Relaxed structures: Mn2ZnAl

Films of Mn2ZnAl with (110) faces were cut to different thicknesses. Each has the bulk's composition, and bare surfaces. The in-plane lattice was held at the bulk's, and all atoms relaxed.

Mn2ZnAl (P4/mmm), spin-polarized, relaxed in PBE (Quantum ESPRESSO):
{"group": "P4/mmm", "cell": {"a": 2.739, "c": 7.103}, "sites": [["Al", "1c", 0.5, 0.5, 0], ["Mn", "2g", 0, 0, 0.2483], ["Zn", "1d", 0.5, 0.5, 0.5]]}

The (110) surface of Mn2ZnAl (P4/mmm), 3.9 Å film, spin-polarized, relaxed in PBE (Quantum ESPRESSO):
8
Lattice="7.1028 0 0 0 3.8744 0 0 0 14.9367" pbc="T T F"
Al 0 0 6.413
Zn 3.551 0 6.54
Mn 1.729 1.937 6.479
Mn 5.374 1.937 6.479
Zn 3.551 1.937 8.397
Mn 1.729 0 8.457
Mn 5.374 0 8.457
Al 0 1.937 8.524

The (110) surface of Mn2ZnAl (P4/mmm), 5.8 Å film, spin-polarized, relaxed in PBE (Quantum ESPRESSO):
12
Lattice="7.1028 0 0 0 3.8744 0 0 0 16.8733" pbc="T T F"
Al 0 0 6.383
Zn 3.551 0 6.547
Mn 1.743 1.937 6.515
Mn 5.36 1.937 6.515
Mn 1.712 0 8.437
Mn 5.391 0 8.437
Al 0 1.937 8.437
Zn 3.551 1.937 8.437
Zn 3.551 0 10.327
Mn 1.743 1.937 10.358
Mn 5.36 1.937 10.358
Al 0 0 10.49

The (110) surface of Mn2ZnAl (P4/mmm), 7.7 Å film, spin-polarized, relaxed in PBE (Quantum ESPRESSO):
16
Lattice="7.1028 0 0 0 3.8744 0 0 0 18.81" pbc="T T F"
Al 0 0 6.394
Zn 3.551 0 6.489
Mn 1.759 1.937 6.518
Mn 5.343 1.937 6.518
Mn 1.743 0 8.44
Mn 5.36 0 8.44
Al 0 1.937 8.416
Zn 3.551 1.937 8.444
Al 0 0 10.394
Zn 3.551 0 10.366
Mn 1.743 1.937 10.37
Mn 5.36 1.937 10.37
Mn 1.759 0 12.292
Mn 5.343 0 12.292
Zn 3.551 1.937 12.321
Al 0 1.937 12.416
